ScTaZnAs (Pmmn)

This crystal was built from ScTaInAs (Pmn21; itself made from ZrSi by substitution) by replacing In by Zn.

Method
We optimised the atoms and lattice with plane-wave r2SCAN in VASP, keeping the symmetry. For comparison we relaxed it with PBEsol (VASP) and the machine-learned potential PET-OMAD-S.

Computing times, on virtual CPUs of a shared Intel Xeon server
Method | k-points | One run
r2SCAN (VASP) | 11×5×7 | not given
r2SCAN (GPAW) | 11×5×7 | 3.5 min on 8 CPUs
PBEsol (VASP) | 11×5×7 | not given
PET-OMAD-S | n/a | under 1 s on 1 CPU
One run is the wall time to compute the 8-atom cell from scratch, at fixed geometry with those k-points, plus any analysis of its bands, orbitals and charges, which differs between methods.

A machine-learned potential finds that this structure, once disturbed, distorts and gains at least 162 meV per atom. The density of states is a broadened average over interpolated bands, and can be 20% or more from the value at the Fermi level itself.

Structure
The crystal is orthorhombic (Pmmn). Its primitive cell in JSON:
{"lattice_angstrom": [[3.5863, 0.0, 0.0], [0.0, 7.8478, 0.0], [0.0, 0.0, 5.304]], "species": ["Sc", "Sc", "As", "As", "Zn", "Zn", "Ta", "Ta"], "fractional": [[0.5, 0.8824, 0.75], [0.0, 0.1176, 0.25], [0.5, 0.8642, 0.25], [0.0, 0.1358, 0.75], [0.0, 0.6167, 0.75], [0.5, 0.3833, 0.25], [0.0, 0.6305, 0.25], [0.5, 0.3695, 0.75]]}

Properties
Formation energy (eV/atom): r2SCAN gives −0.410, PBEsol gives −0.337, PET-OMAD-S gives −0.336
Volume per atom (Å³): r2SCAN gives 18.66, PBEsol gives 18.19, PET-OMAD-S gives 18.16
Density of states at E_F (states/eV per atom): r2SCAN gives 0.42, PBEsol gives 0.44

It has no band gap in r2SCAN, and the states at the Fermi level are mainly Ta d and Sc d.

Stability
At 0 K, PET-OMAD-S finds it unstable, with imaginary vibration at the zone centre (down to 57i cm⁻¹).